TaCrN2 (Imm2)

TaCrN2 was built from TaVN2 (Imm2; itself made from TaN by substitution) by replacing V by Cr.

The geometry is from PBE (ABINIT, 51 Ha cutoff) under symmetry constraints. Single-point runs followed with r2SCAN (VASP) and PBEsol (GPAW). Values from the machine-learned potential PET-OMat-S follow a separate relaxation.

Computing times, on virtual CPUs of a shared server
Method | k-points | One run
PBE (ABINIT) | 14×14×14 | 11 min on 16 CPUs
PBEsol (GPAW) | 14×14×14 | not given
r2SCAN (VASP) | 14×14×14 | not given
PET-OMat-S | n/a | under 1 s on 1 CPU
One run is the wall time to compute the 4-atom cell from scratch, at fixed geometry with those k-points, plus any analysis of its bands, orbitals and charges, which differs between methods.

The density of states is a broadened average over interpolated bands, and can be 20% or more from the value at the Fermi level itself. The Fermi velocity is from interpolated bands, which at times puts it 10 to 20% too low. The spins were started parallel, and another order may lie lower.

The crystal is orthorhombic, Imm2 (No. 44), with a = 2.892 Å, b = 5.501 Å, c = 4.878 Å. Its sites are N 4d (0, 0.251, 0.332); Cr 2b (0, 1/2, 0.001); Ta 2a (0, 0, 0.001).

At 0 K, PET-OMat-S finds no imaginary vibration in a supercell of 32 atoms.

Property | PBE | PET-OMat-S | r2SCAN | PBEsol
Formation energy (eV/atom) | −0.796 | −0.866 | n/a | n/a
Spin moment per atom (μB) | 0.21 | n/a | 0.25 | 0.05
Volume per atom (Å³) | 9.70 | 9.58 | n/a | n/a
Bulk modulus (GPa) | n/a | 353 | n/a | n/a
Density of states at E_F (states/eV per atom) | 0.53 | n/a | 0.34 | 0.58
Mean Fermi velocity (10⁵ m/s) | 2.2 | n/a | 2.4 | 2.6

It has no band gap in PBE, and the states at the Fermi level are mainly Cr d.